Computed properties of V2Se3 (R-3)

The starting structure is a calculated one from the Open Quantum Materials Database.

How was it computed?
We optimised the atoms and lattice with plane-wave PBEsol in VASP, keeping the symmetry. We then ran r2SCAN (GPAW) on the result. For comparison we relaxed it with the machine-learned potential PET-OMat-S.

Computing times, on virtual CPUs of a shared AMD EPYC server
Method | k-points | One run
PBEsol (VASP) | 6×6×6 | not given
r2SCAN (GPAW) | 6×6×6 | 13 min on 8 CPUs
MS-PBEl (VASP) | 6×6×6 | not given
PET-OMat-S | n/a | under 1 s on 1 CPU
PBEsol+DMFT (w2dynamics) | 8×8×8 | not given
One run is the wall time to compute the 10-atom cell from scratch, at fixed geometry with those k-points, plus any analysis of its bands, orbitals and charges, which differs between methods. DMFT's k-points and times are for primitive cells, which can have fewer atoms, and one run covers its bands and all the iterations of its loop.

A machine-learned potential finds that this structure, once disturbed, distorts and gains at least 24 meV per atom. The density of states is a broadened average over interpolated bands, and can be 20% or more from the value at the Fermi level itself. The spins were started parallel, and another order may lie lower. A review of the runs doubts the spin moment per atom and density of states from PBEsol (VASP), as the run may have ended in a false, metastable or unconverged electronic or spin state.

Where are the atoms?
The crystal is trigonal (R-3). Its primitive cell in POSCAR format:
V2Se3
1.0
2.9339 1.6939 5.9395
-2.9339 1.6939 5.9395
0 -3.3878 5.9395
V Se
4 6
Direct
0 0 0
0.5 0.5 0.5
0.835 0.835 0.835
0.165 0.165 0.165
0.2604 0.5763 0.9203
0.7396 0.4237 0.0797
0.5763 0.9203 0.2604
0.4237 0.0797 0.7396
0.9203 0.2604 0.5763
0.0797 0.7396 0.4237

What is known of its stability?
At 0 K, PET-OMat-S finds it unstable, with imaginary vibration at the zone centre (down to 104i cm⁻¹).

What does the calculation predict?
Property | PBEsol | PET-OMat-S | r2SCAN
Formation energy (eV/atom) | −0.723 | −0.684 | n/a
Spin moment per atom (μB) | 0.20 | n/a | 0.78
Volume per atom (Å³) | 17.71 | 19.14 | n/a
Density of states at E_F (states/eV per atom) | 0.60 | n/a | 0.80

It has no band gap in PBEsol, and the states at the Fermi level are mainly V d. In GPAW, PBEsol gives a density of states at E_F of 0.70 states/eV per atom. The hybrid HSE06 in the program VASP has no result, as it failed a test of convergence. Dynamical mean-field theory (PBEsol+DMFT in w2dynamics; U = 4.9 eV and J = 0.64 eV on V d; a static U of 3 eV on Se p) describes the paramagnet at 600 K. Such results depend on U and J, and some true Mott insulators stay metals. The paramagnet is a metal whose carriers scatter off the localised d electrons of V, so no mass enhancement is given. It has unscreened d moments of up to 2.0 μB.